Relaxed structures: PtPd3Te2Se6

In PtPd3Te2Se6, every Pt atom was replaced by Zr, Mo, Sn or Hf. Each began in the structure of PtPd3Te2Se6, and the atoms and the lattice relaxed within its symmetry.

PtPd3Te2Se6 (P1), relaxed in r2SCAN (VASP):
12
Lattice="5.1342 -3.8396 0.0103 5.1238 3.8262 -0.0021 -5.0951 -0.0041 6.6351" pbc="T T T"
Pt 5.137 -0.031 0.017
Se 6.52 -1.9 1.084
Se 6.384 1.903 1.087
Te -1.413 -0.01 2.224
Se 3.913 -0.028 2.215
Pd 5.18 -1.899 3.312
Pd 5.158 1.875 3.338
Se 1.247 0.008 4.426
Se 6.536 -0.009 4.424
Te -1.407 1.897 5.549
Se -1.216 -1.932 5.563
Pd 0.073 -3.818 6.63

PtPd3Te2Se6 (P1), relaxed in PBEsol (VASP) (doubtful: the result may have an error that comes from the set-up or the analysis):
12
Lattice="4.8638 -3.8211 0.0046 4.8723 3.8323 -0.0118 -4.8458 -0.0198 6.6187" pbc="T T T"
Pt 4.876 -0.021 0.011
Se 6.22 -1.896 1.084
Se 6.124 1.911 1.072
Te -1.382 -0.011 2.214
Se 3.653 -0.011 2.198
Pd 4.913 -1.882 3.291
Pd 4.897 1.879 3.319
Se 1.23 0.001 4.412
Se 6.234 -0.001 4.403
Se -1.235 -1.928 5.546
Te -1.381 1.898 5.52
Pd 0.056 -3.812 6.605

ZrPd3Te2Se6 (P1), relaxed in PBEsol (VASP) (doubtful: the result may have an error that comes from the set-up or the analysis):
12
Lattice="5.3551 -3.8376 -0.0111 5.2514 3.7067 0.0018 -5.2758 0.0755 6.511" pbc="T T T"
Zr 5.361 -0.46 0.186
Se 1.751 1.766 1.113
Se 6.511 1.925 1.065
Te -1.459 0.088 2.16
Se 3.915 -0.074 2.328
Pd 5.462 -1.856 3.157
Pd 5.232 1.856 3.266
Se 1.274 0.053 4.265
Se 6.735 0.066 4.282
Se -1.491 -1.957 5.357
Te -1.41 1.89 5.38
Pd 0.104 -3.629 6.45

MoPd3Te2Se6 (P1), relaxed in PBEsol (VASP) (doubtful: the result may have an error that comes from the set-up or the analysis):
12
Lattice="5.3342 -3.6847 -0.0254 5.2827 3.6137 0.0875 -5.2401 0.1328 6.4076" pbc="T T T"
Mo 5.313 -0.446 0.252
Se 7.115 -1.861 1.021
Se 6.517 1.769 1.042
Se 3.933 0.002 2.216
Te -1.545 0.12 2.165
Pd 5.477 -1.736 3.074
Pd 5.259 1.849 3.288
Se 6.852 0.117 4.271
Se 1.272 0.068 4.374
Se -1.434 -1.702 5.323
Te -1.293 1.865 5.396
Pd 0.129 -3.358 6.37

SnPd3Te2Se6 (P1), relaxed in PBEsol (VASP) (doubtful: the result may have an error that comes from the set-up or the analysis):
12
Lattice="4.9752 -3.8846 0.0062 4.9645 3.869 -0.0069 -4.9432 -0.0036 6.695" pbc="T T T"
Sn 4.989 -0.066 0.033
Se 6.407 -2.061 1.179
Se 6.313 2.059 1.17
Te -1.398 -0.004 2.264
Se 3.673 -0.016 2.395
Pd 5.019 -1.915 3.337
Pd 4.995 1.897 3.355
Se 1.304 0.005 4.297
Se 6.361 -0.002 4.434
Se -1.304 -2.1 5.521
Te 3.498 -1.815 5.505
Pd -4.903 0.018 6.68

HfPd3Te2Se6 (P1), relaxed in PBEsol (VASP) (doubtful: the result may have an error that comes from the set-up or the analysis):
12
Lattice="5.3494 -3.8196 -0.0012 5.2656 3.7133 -0.0021 -5.2776 0.0516 6.4967" pbc="T T T"
Hf 5.371 -0.409 0.18
Se 1.73 1.785 1.098
Se 6.535 1.92 1.054
Te -1.463 0.073 2.163
Se 3.925 -0.072 2.306
Pd 5.453 -1.857 3.168
Pd 5.249 1.848 3.256
Se 1.274 0.036 4.265
Se 6.742 0.058 4.281
Se -1.472 -1.945 5.365
Te -1.414 1.88 5.375
Pd 0.095 -3.644 6.45

HfPd3Te2Se6 (P1), held on the lattice of PtPd3Te2Se6, relaxed in r2SCAN (VASP):
12
Lattice="5.1334 -3.8394 0.0097 5.1232 3.8265 -0.0029 -5.0952 -0.0045 6.6361" pbc="T T T"
Hf 5.18 -0.309 0.154
Se 1.646 1.829 1.114
Se 6.375 1.986 1.085
Te -1.413 0.067 2.225
Se 3.813 -0.023 2.346
Pd 5.232 -1.862 3.279
Pd 5.108 1.912 3.324
Se 1.236 0.018 4.353
Se 6.534 0.07 4.389
Se -1.421 -1.987 5.489
Te -1.384 1.946 5.491
Pd 0.063 -3.751 6.608

HfPd3Te2Se6 (P1), held on the lattice of PtPd3Te2Se6, relaxed in PBEsol (VASP) (doubtful: the result may have an error that comes from the set-up or the analysis):
12
Lattice="4.8638 -3.8211 0.0043 4.8716 3.8315 -0.0113 -4.8453 -0.0187 6.619" pbc="T T T"
Hf 4.908 -0.358 0.181
Se 1.629 1.77 1.139
Se 6.074 1.985 1.05
Te -1.389 0.101 2.193
Se 3.572 -0.017 2.366
Pd 4.999 -1.844 3.246
Pd 4.832 1.931 3.3
Se 1.196 -0.005 4.365
Se 6.238 0.096 4.36
Se -1.464 -1.951 5.442
Te -1.298 1.934 5.463
Pd 0.043 -3.692 6.566
